Relaxed structures: CdHg3MgTe5

Hydrostatic pressure was applied to CdHg3MgTe5. The atoms and the lattice relaxed at each pressure.

CdHg3MgTe5 (R3m), relaxed in HSE06 (VASP):
{"group": "R3m", "cell": {"a": 4.632, "c": 56.544}, "sites": [["Cd", "3a", 0, 0, 0.2006], ["Hg", "3a", 0, 0, 0.3997], ["Hg", "3a", 0, 0, 0.8001], ["Hg", "3a", 0, 0, 0.9994], ["Mg", "3a", 0, 0, 0.5997], ["Te", "3a", 0, 0, 0.0496], ["Te", "3a", 0, 0, 0.2511], ["Te", "3a", 0, 0, 0.45], ["Te", "3a", 0, 0, 0.6492], ["Te", "3a", 0, 0, 0.8505]]}

CdHg3MgTe5 (R3m), at 1.5 GPa, relaxed in HSE06 (VASP):
{"group": "R3m", "cell": {"a": 4.58, "c": 55.86}, "sites": [["Cd", "3a", 0, 0, 0.2007], ["Hg", "3a", 0, 0, 0.3997], ["Hg", "3a", 0, 0, 0.8002], ["Hg", "3a", 0, 0, 0.9993], ["Mg", "3a", 0, 0, 0.5996], ["Te", "3a", 0, 0, 0.0496], ["Te", "3a", 0, 0, 0.2512], ["Te", "3a", 0, 0, 0.45], ["Te", "3a", 0, 0, 0.6491], ["Te", "3a", 0, 0, 0.8506]]}

CdHg3MgTe5 (R3m), at 1.5 GPa, relaxed in PBEsol (VASP):
{"group": "R3m", "cell": {"a": 4.551, "c": 55.428}, "sites": [["Cd", "3a", 0, 0, 0.7994], ["Hg", "3a", 0, 0, 0.0006], ["Hg", "3a", 0, 0, 0.1998], ["Hg", "3a", 0, 0, 0.6003], ["Mg", "3a", 0, 0, 0.4005], ["Te", "3a", 0, 0, 0.1493], ["Te", "3a", 0, 0, 0.3508], ["Te", "3a", 0, 0, 0.5499], ["Te", "3a", 0, 0, 0.749], ["Te", "3a", 0, 0, 0.9504]]}

CdHg3MgTe5 (R3m), at 3 GPa, relaxed in HSE06 (VASP):
{"group": "R3m", "cell": {"a": 4.536, "c": 55.267}, "sites": [["Cd", "3a", 0, 0, 0.2009], ["Hg", "3a", 0, 0, 0.3996], ["Hg", "3a", 0, 0, 0.8002], ["Hg", "3a", 0, 0, 0.9992], ["Mg", "3a", 0, 0, 0.5995], ["Te", "3a", 0, 0, 0.0495], ["Te", "3a", 0, 0, 0.2514], ["Te", "3a", 0, 0, 0.4501], ["Te", "3a", 0, 0, 0.649], ["Te", "3a", 0, 0, 0.8507]]}

CdHg3MgTe5 (R3m), at 3 GPa, relaxed in PBEsol (VASP):
{"group": "R3m", "cell": {"a": 4.509, "c": 54.846}, "sites": [["Cd", "3a", 0, 0, 0.2008], ["Hg", "3a", 0, 0, 0.3997], ["Hg", "3a", 0, 0, 0.8003], ["Hg", "3a", 0, 0, 0.9992], ["Mg", "3a", 0, 0, 0.5993], ["Te", "3a", 0, 0, 0.0496], ["Te", "3a", 0, 0, 0.2512], ["Te", "3a", 0, 0, 0.4501], ["Te", "3a", 0, 0, 0.6491], ["Te", "3a", 0, 0, 0.8508]]}

CdHg3MgTe5 (R3m), at 3 GPa, relaxed in r2SCAN (VASP):
{"group": "R3m", "cell": {"a": 4.541, "c": 55.313}, "sites": [["Cd", "3a", 0, 0, 0.7991], ["Hg", "3a", 0, 0, 0.0008], ["Hg", "3a", 0, 0, 0.1997], ["Hg", "3a", 0, 0, 0.6004], ["Mg", "3a", 0, 0, 0.4007], ["Te", "3a", 0, 0, 0.1492], ["Te", "3a", 0, 0, 0.3512], ["Te", "3a", 0, 0, 0.5499], ["Te", "3a", 0, 0, 0.7486], ["Te", "3a", 0, 0, 0.9505]]}

CdHg3MgTe5 (R3m), at 4.5 GPa, relaxed in HSE06 (VASP):
{"group": "R3m", "cell": {"a": 4.498, "c": 54.735}, "sites": [["Cd", "3a", 0, 0, 0.799], ["Hg", "3a", 0, 0, 0.0009], ["Hg", "3a", 0, 0, 0.1997], ["Hg", "3a", 0, 0, 0.6004], ["Mg", "3a", 0, 0, 0.4007], ["Te", "3a", 0, 0, 0.1492], ["Te", "3a", 0, 0, 0.3512], ["Te", "3a", 0, 0, 0.5499], ["Te", "3a", 0, 0, 0.7485], ["Te", "3a", 0, 0, 0.9505]]}

CdHg3MgTe5 (R3m), at 4.5 GPa, relaxed in PBEsol (VASP):
{"group": "R3m", "cell": {"a": 4.472, "c": 54.312}, "sites": [["Cd", "3a", 0, 0, 0.7991], ["Hg", "3a", 0, 0, 0.0009], ["Hg", "3a", 0, 0, 0.1996], ["Hg", "3a", 0, 0, 0.6004], ["Mg", "3a", 0, 0, 0.4008], ["Te", "3a", 0, 0, 0.149], ["Te", "3a", 0, 0, 0.3511], ["Te", "3a", 0, 0, 0.5499], ["Te", "3a", 0, 0, 0.7486], ["Te", "3a", 0, 0, 0.9505]]}

CdHg3MgTe5 (R3m), at 4.5 GPa, relaxed in r2SCAN (VASP):
{"group": "R3m", "cell": {"a": 4.503, "c": 54.787}, "sites": [["Cd", "3a", 0, 0, 0.799], ["Hg", "3a", 0, 0, 0.0009], ["Hg", "3a", 0, 0, 0.1996], ["Hg", "3a", 0, 0, 0.6004], ["Mg", "3a", 0, 0, 0.4008], ["Te", "3a", 0, 0, 0.1491], ["Te", "3a", 0, 0, 0.3513], ["Te", "3a", 0, 0, 0.5499], ["Te", "3a", 0, 0, 0.7484], ["Te", "3a", 0, 0, 0.9506]]}

CdHg3MgTe5 (R3m), at 6 GPa, relaxed in HSE06 (VASP):
{"group": "R3m", "cell": {"a": 4.465, "c": 54.246}, "sites": [["Cd", "3a", 0, 0, 0.2011], ["Hg", "3a", 0, 0, 0.3996], ["Hg", "3a", 0, 0, 0.8003], ["Hg", "3a", 0, 0, 0.999], ["Mg", "3a", 0, 0, 0.5992], ["Te", "3a", 0, 0, 0.0494], ["Te", "3a", 0, 0, 0.2517], ["Te", "3a", 0, 0, 0.4501], ["Te", "3a", 0, 0, 0.6487], ["Te", "3a", 0, 0, 0.8509]]}

CdHg3MgTe5 (R3m), at 6 GPa, relaxed in PBEsol (VASP):
{"group": "R3m", "cell": {"a": 4.44, "c": 53.813}, "sites": [["Cd", "3a", 0, 0, 0.799], ["Hg", "3a", 0, 0, 0.0011], ["Hg", "3a", 0, 0, 0.1996], ["Hg", "3a", 0, 0, 0.6004], ["Mg", "3a", 0, 0, 0.401], ["Te", "3a", 0, 0, 0.1489], ["Te", "3a", 0, 0, 0.3513], ["Te", "3a", 0, 0, 0.5498], ["Te", "3a", 0, 0, 0.7484], ["Te", "3a", 0, 0, 0.9505]]}

CdHg3MgTe5 (R3m), at 6 GPa, relaxed in r2SCAN (VASP):
{"group": "R3m", "cell": {"a": 4.469, "c": 54.304}, "sites": [["Cd", "3a", 0, 0, 0.7989], ["Hg", "3a", 0, 0, 0.001], ["Hg", "3a", 0, 0, 0.1996], ["Hg", "3a", 0, 0, 0.6004], ["Mg", "3a", 0, 0, 0.4009], ["Te", "3a", 0, 0, 0.149], ["Te", "3a", 0, 0, 0.3514], ["Te", "3a", 0, 0, 0.5499], ["Te", "3a", 0, 0, 0.7483], ["Te", "3a", 0, 0, 0.9506]]}
